Tetragonal Mg3AsP from first principles

Mg3AsP was modelled from Hg3As2 (Pn-3m; itself made from Zn3P2 by substitution) by replacing Hg by Mg, then making a 2 + 2 superlattice of As and P (001) planes.

PBEsol: plane-wave DFT (our DFT code), gave the structure
HSE06: hybrid DFT (VASP), at the PBEsol geometry
MACE-MPA-0+D3(BJ): machine-learned potential, relaxed for itself

Computing times, on virtual CPUs of a shared Intel Xeon (Granite Rapids) server
Method | k-points | One run
PBEsol (our DFT code) | 4×4×2 | 2.4 min on 1 CPU
GLLB-SC (GPAW) | 4×4×2 | not given
HSE06 (VASP) | 2×2×1 | not given
MACE-MPA-0+D3(BJ) | n/a | under 1 s on 1 CPU
One run is the wall time to compute the 20-atom cell from scratch, at fixed geometry with those k-points, plus any analysis of its bands, orbitals and charges, which differs between methods.

A machine-learned potential finds that this structure, once disturbed, distorts and gains at least 71 meV per atom. The formation energy's elemental references include orthorhombic P.

The crystal is tetragonal (P-42m). Its primitive cell in POSCAR format:
Mg3AsP
1.0
6.0702 0 0
0 6.0702 0
0 0 12.1477
P As Mg
4 4 12
Direct
0.7469 0.2531 0.3777
0.2531 0.2531 0.6223
0.2531 0.7469 0.3777
0.7469 0.7469 0.6223
0.7544 0.2456 0.8728
0.2456 0.2456 0.1272
0.2456 0.7544 0.8728
0.7544 0.7544 0.1272
0.5 0 0.2532
0.5 0 0.7468
0.5 0.5 0
0.5 0.5 0.5
0 0.5 0
0 0.5 0.5
0 0 0.2655
0 0 0.7345
0.5 0 0
0.5 0 0.5
0 0.5 0.2532
0 0.5 0.7468

Property | PBEsol | HSE06 | MACE-MPA-0+D3(BJ)
Band gap (eV) | 0.78 | 1.47 | n/a
Formation energy (eV/atom) | −0.453 | n/a | −0.452
Volume per atom (Å³) | 22.38 | n/a | 22.01
Harmonic-mean electron mass (m_e) | 0.303 | n/a | n/a

In PBEsol the gap is indirect; the valence edge is mainly As p. Local-orbital PBE in the program SIESTA disagrees on the harmonic-mean electron mass, giving 0.123 m_e. GLLB-SC in the program GPAW disagrees on the band gap, giving 2.04 eV.

At 0 K, PBEsol finds it unstable, with imaginary vibration at the zone centre (down to 48i cm⁻¹).